Hexagonal MgFe6P4 from first principles

The starting structure is that of MgCo6P4 (P-6m2), with Co replaced by Fe.

VASP relaxed the atoms and the lattice in PBE, with PBE PAW potentials (Mg, P, Fe_pv), a 520 eV cutoff, Gaussian smearing of 0.1 eV and 5×5×8 k-points along the computed cell's own vectors. The spins are collinear and spin–orbit coupling is left out, so no moment has an orbital part. An atom's moment is the part within a sphere round it, so the atoms' moments needn't add up to the cell's. In a test, a search of spin orders like the one below ended with antiparallel spins for three in four known antiferromagnets, and with parallel ones for seven in eight ferromagnets.

Computing times, on virtual CPUs of a shared server
Method | k-points | Work | Runs | Total CPU time
PBE (VASP) | 5×5×8 | 1 cell of 11 atoms, relaxed | 8 | 8 h
A total includes any relaxation, mostly from another method's geometry, and further runs for band edges, spin states, other properties or references, whose cells and meshes can differ.

The PBE formation energy is against the pure elements, each relaxed by the same method, and has no fitted corrections. In a test on known compounds, such values lay typically 0.05 eV per atom from measured enthalpies, and over 0.18 in one case of ten. It doesn't show whether the crystal is stable against other compounds.

The crystal is hexagonal (P-6m2). Its 11-atom cell in fractional coordinates:
a, b, c = 6.575, 6.575, 3.353 Å; α, β, γ = 90°, 90°, 120°
Mg 0 0 0
P 0.8139 0.1861 0.5
P 0.3723 0.1861 0.5
P 0.3333 0.6667 0
P 0.8139 0.6277 0.5
Fe 0.2 0.8 0.5
Fe 0.2 0.3999 0.5
Fe 0.5384 0.0768 0
Fe 0.9232 0.4616 0
Fe 0.5384 0.4616 0
Fe 0.6001 0.8 0.5

Spin moments in μB, in the same order of atoms:
PBE: 0.00 0.00 0.00 0.00 0.00 0.00 0.00 0.00 0.00 0.00 0.00

Net spin moment of the 11-atom cell: PBE gives 0.00 μB
Formation energy: PBE gives −0.553 eV/atom
Volume: PBE gives 11.41 Å³ per atom

In PBE the state given has no atom with a moment of 0.1 μB or more, and no gap or one of under 0.1 eV. Its spins started with sizes of 3 μB on Fe. The crystal was first relaxed from a start with parallel spins, and two other patterns of signs were then tried at that geometry. The first state is the one given. The nearest other had antiparallel spins that cancel, and lay within 1 meV per atom of Fe of it, above or below. So small a difference leaves the true order open. The relaxation kept the symmetry of the atoms and their starting spins. Any distortions of under 0.02 Å were then averaged out.